Relaxed structures: LaRuGeSi2

In LaRuGeSi2, a fraction x of the La atoms was replaced by Y. Every composition used one cell of 10 atoms with 2 of these sites, and the atoms and the lattice relaxed.

LaRuGeSi2 (Fmm2), relaxed in r2SCAN:
{"group": "Fmm2", "cell": {"a": 6.066, "b": 6.075, "c": 10.157}, "sites": [["Ge", "4a", 0, 0, 0.4231], ["La", "4a", 0, 0, 0.9996], ["Ru", "4a", 0, 0, 0.6631], ["Si", "8b", 0.25, 0.25, 0.2606]]}

LaRuGeSi2 (Fmm2), relaxed in PBEsol:
{"group": "Fmm2", "cell": {"a": 6.017, "b": 6.028, "c": 10.075}, "sites": [["Ge", "4a", 0, 0, 0.4224], ["La", "4a", 0, 0, 0.0003], ["Ru", "4a", 0, 0, 0.6623], ["Si", "8b", 0.25, 0.25, 0.261]]}

LaRuGeSi2 (Fmm2), relaxed in r2SCAN+SOC:
{"group": "Fmm2", "cell": {"a": 6.067, "b": 6.075, "c": 10.152}, "sites": [["Ge", "4a", 0, 0, 0.4231], ["La", "4a", 0, 0, 0.9997], ["Ru", "4a", 0, 0, 0.6631], ["Si", "8b", 0.25, 0.25, 0.2606]]}

LaRuGeSi2 (Fmm2), relaxed in HISS:
{"group": "Fmm2", "cell": {"a": 6.011, "b": 6.018, "c": 10.111}, "sites": [["Ge", "4a", 0, 0, 0.4243], ["La", "4a", 0, 0, 0.9991], ["Ru", "4a", 0, 0, 0.6636], ["Si", "8b", 0.25, 0.25, 0.2601]]}

LaRuGeSi2 (Fmm2), relaxed in HSE06:
{"group": "Fmm2", "cell": {"a": 6.035, "b": 6.043, "c": 10.126}, "sites": [["Ge", "4a", 0, 0, 0.4242], ["La", "4a", 0, 0, 0.9995], ["Ru", "4a", 0, 0, 0.6635], ["Si", "8b", 0.25, 0.25, 0.26]]}

LaYRu2Ge2Si4 (Amm2), relaxed in PBEsol:
{"group": "Amm2", "cell": {"a": 5.961, "b": 5.944, "c": 10.036}, "sites": [["Ge", "2a", 0, 0, 0.4247], ["Ge", "2b", 0.5, 0, 0.9215], ["La", "2b", 0.5, 0, 0.5012], ["Ru", "2a", 0, 0, 0.6632], ["Ru", "2b", 0.5, 0, 0.16], ["Si", "8f", 0.247, 0.246, 0.2617], ["Y", "2a", 0, 0, 0.9968]]}

LaYRu2Ge2Si4 (Amm2), relaxed in r2SCAN+SOC:
{"group": "Amm2", "cell": {"a": 6.001, "b": 5.985, "c": 10.103}, "sites": [["Ge", "2a", 0, 0, 0.4251], ["Ge", "2b", 0.5, 0, 0.9226], ["La", "2b", 0.5, 0, 0.5012], ["Ru", "2a", 0, 0, 0.6638], ["Ru", "2b", 0.5, 0, 0.1611], ["Si", "8f", 0.2457, 0.2452, 0.2613], ["Y", "2a", 0, 0, 0.9953]]}

LaYRu2Ge2Si4 (Amm2), relaxed in HISS:
{"group": "Amm2", "cell": {"a": 5.942, "b": 5.929, "c": 10.073}, "sites": [["Ge", "2a", 0, 0, 0.4261], ["Ge", "2b", 0.5, 0, 0.924], ["La", "2b", 0.5, 0, 0.5], ["Ru", "2a", 0, 0, 0.6641], ["Ru", "2b", 0.5, 0, 0.1615], ["Si", "8f", 0.2466, 0.2459, 0.2609], ["Y", "2a", 0, 0, 0.9949]]}

LaYRu2Ge2Si4 (Amm2), relaxed in HSE06:
{"group": "Amm2", "cell": {"a": 5.971, "b": 5.958, "c": 10.085}, "sites": [["Ge", "2a", 0, 0, 0.4259], ["Ge", "2b", 0.5, 0, 0.9237], ["La", "2b", 0.5, 0, 0.5004], ["Ru", "2a", 0, 0, 0.664], ["Ru", "2b", 0.5, 0, 0.1614], ["Si", "8f", 0.2469, 0.2462, 0.2607], ["Y", "2a", 0, 0, 0.9958]]}

YRuGeSi2 (Fmm2), relaxed in r2SCAN:
{"group": "Fmm2", "cell": {"a": 5.904, "b": 5.907, "c": 10.079}, "sites": [["Ge", "4a", 0, 0, 0.425], ["Ru", "4a", 0, 0, 0.6615], ["Si", "8b", 0.25, 0.25, 0.2621], ["Y", "4a", 0, 0, 0.9964]]}

YRuGeSi2 (Fmm2), relaxed in PBEsol:
{"group": "Fmm2", "cell": {"a": 5.871, "b": 5.875, "c": 10.018}, "sites": [["Ge", "4a", 0, 0, 0.4243], ["Ru", "4a", 0, 0, 0.6608], ["Si", "8b", 0.25, 0.25, 0.2623], ["Y", "4a", 0, 0, 0.9974]]}

YRuGeSi2 (Fmm2), relaxed in r2SCAN+SOC:
{"group": "Fmm2", "cell": {"a": 5.905, "b": 5.908, "c": 10.076}, "sites": [["Ge", "4a", 0, 0, 0.425], ["Ru", "4a", 0, 0, 0.6615], ["Si", "8b", 0.25, 0.25, 0.262], ["Y", "4a", 0, 0, 0.9966]]}

YRuGeSi2 (Fmm2), relaxed in HSE06:
{"group": "Fmm2", "cell": {"a": 5.879, "b": 5.882, "c": 10.063}, "sites": [["Ge", "4a", 0, 0, 0.4257], ["Ru", "4a", 0, 0, 0.6617], ["Si", "8b", 0.25, 0.25, 0.2615], ["Y", "4a", 0, 0, 0.9967]]}
